Relaxed structures: WReCo2P2

Films of WReCo2P2 with (100) faces were cut to different thicknesses. Each has the bulk's composition, and bare surfaces. Indices refer to the conventional cell of the ordered crystal (Pmn21). The in-plane lattice was held at the bulk's, and all atoms relaxed.

The (100) surface of WReCo2P2 (Pmn21), 3.8 Å film, relaxed in PBE (GPAW):
12
Lattice="5.717 0 0 0 6.7112 0 0 0 14.8933" pbc="T T F"
P 2.746 0.762 6.175
P 5.564 2.665 6.26
Co 0.614 0.362 6.626
Co 3.386 2.997 6.565
Re 1.421 4.51 6.881
W 4.216 5.483 6.852
Re 4.296 1.155 8.012
W 1.501 2.127 8.041
Co 5.103 3.717 8.267
Co 2.331 6.353 8.328
P 0.153 6.02 8.633
P 2.971 4.118 8.718

The (100) surface of WReCo2P2 (Pmn21), 5.7 Å film, relaxed in PBE (GPAW):
18
Lattice="5.717 0 0 0 6.7112 0 0 0 16.7866" pbc="T T F"
P 5.585 2.656 6.284
P 2.909 0.697 6.379
Co 0.689 0.58 6.524
Co 3.4 2.896 6.608
W 4.256 5.413 6.806
Re 1.085 4.561 6.97
Re 4.338 1.207 8.393
W 1.475 2.049 8.393
Co 5.046 3.494 8.393
P 2.931 4.081 8.393
P 0.179 6.237 8.393
Co 2.35 6.372 8.393
Re 1.085 4.561 9.816
W 4.256 5.413 9.981
Co 3.4 2.896 10.179
Co 0.689 0.58 10.263
P 2.909 0.697 10.408
P 5.585 2.656 10.503

The (100) surface of WReCo2P2 (Pmn21), 7.6 Å film, relaxed in PBE (GPAW):
24
Lattice="5.717 0 0 0 6.7112 0 0 0 18.6799" pbc="T T F"
P 2.839 0.747 6.44
P 5.648 2.636 6.37
Co 0.652 0.456 6.598
W 4.118 5.422 6.645
Co 3.487 2.927 6.661
Re 1.227 4.585 6.681
Re 4.466 1.155 8.339
W 1.546 2.168 8.325
Co 5.11 3.779 8.448
P 2.897 4.182 8.435
P 0.12 5.908 8.393
Co 2.298 6.303 8.445
Co 0.607 0.423 10.232
P 2.82 0.826 10.245
Co 3.419 2.947 10.235
P 5.597 2.552 10.287
Re 1.251 4.51 10.34
W 4.171 5.523 10.355
Re 4.49 1.229 11.999
W 1.599 2.066 12.034
Co 2.23 6.283 12.019
Co 5.065 3.812 12.082
P 2.878 4.103 12.24
P 0.069 5.992 12.31
